Relaxed structures: BaSnF6

Biaxial strain was applied to BaSnF6 in the (0001) plane. Positive strain is tensile. The atoms and the rest of the lattice relaxed, so that the only stress is the imposed one.

BaSnF6 (R-3), relaxed in PBE (ABINIT):
{"group": "R-3", "cell": {"a": 7.633, "c": 7.551}, "sites": [["Ba", "3a", 0, 0, 0], ["F", "18f", 0.0929, 0.2357, 0.6635], ["Sn", "3b", 0, 0, 0.5]]}

BaSnF6 (R-3), -0.75% biaxial strain in the (0001) plane, relaxed in r2SCAN (VASP):
{"group": "R-3", "cell": {"a": 7.33, "c": 7.397}, "sites": [["Ba", "3a", 0, 0, 0], ["F", "18f", 0.062, 0.2357, 0.6667], ["Sn", "3b", 0, 0, 0.5]]}

BaSnF6 (R-3), -0.75% biaxial strain in the (0001) plane, relaxed in PBE (ABINIT):
{"group": "R-3", "cell": {"a": 7.576, "c": 7.572}, "sites": [["Ba", "3a", 0, 0, 0], ["F", "18f", 0.0847, 0.2358, 0.6632], ["Sn", "3b", 0, 0, 0.5]]}

BaSnF6 (R-3), +0.75% biaxial strain in the (0001) plane, relaxed in r2SCAN (VASP):
{"group": "R-3", "cell": {"a": 7.441, "c": 7.366}, "sites": [["Ba", "3a", 0, 0, 0], ["F", "18f", 0.0677, 0.2348, 0.6666], ["Sn", "3b", 0, 0, 0.5]]}

BaSnF6 (R-3), +0.75% biaxial strain in the (0001) plane, relaxed in PBE (ABINIT):
{"group": "R-3", "cell": {"a": 7.691, "c": 7.516}, "sites": [["Ba", "3a", 0, 0, 0], ["F", "18f", 0.0887, 0.2336, 0.6644], ["Sn", "3b", 0, 0, 0.5]]}

BaSnF6 (R-3), +1.5% biaxial strain in the (0001) plane, relaxed in r2SCAN (VASP):
{"group": "R-3", "cell": {"a": 7.497, "c": 7.352}, "sites": [["Ba", "3a", 0, 0, 0], ["F", "18f", 0.0713, 0.2344, 0.6666], ["Sn", "3b", 0, 0, 0.5]]}

BaSnF6 (R-3), +1.5% biaxial strain in the (0001) plane, relaxed in PBE (SIESTA):
{"group": "R-3", "cell": {"a": 7.677, "c": 7.449}, "sites": [["Ba", "3a", 0, 0, 0], ["F", "18f", 0.0709, 0.2327, 0.6703], ["Sn", "3b", 0, 0, 0.5]]}

BaSnF6 (R-3), +1.5% biaxial strain in the (0001) plane, other dimensions held, relaxed in r2SCAN (VASP):
{"group": "R-3", "cell": {"a": 7.497, "c": 7.381}, "sites": [["Ba", "3a", 0, 0, 0], ["F", "18f", 0.0728, 0.2347, 0.6661], ["Sn", "3b", 0, 0, 0.5]]}

BaSnF6 (R-3), +1.5% biaxial strain in the (0001) plane, other dimensions held, relaxed in PBE (ABINIT):
{"group": "R-3", "cell": {"a": 7.748, "c": 7.551}, "sites": [["Ba", "3a", 0, 0, 0], ["F", "18f", 0.0996, 0.5354, 0.3303], ["Sn", "3b", 0, 0, 0.5]]}
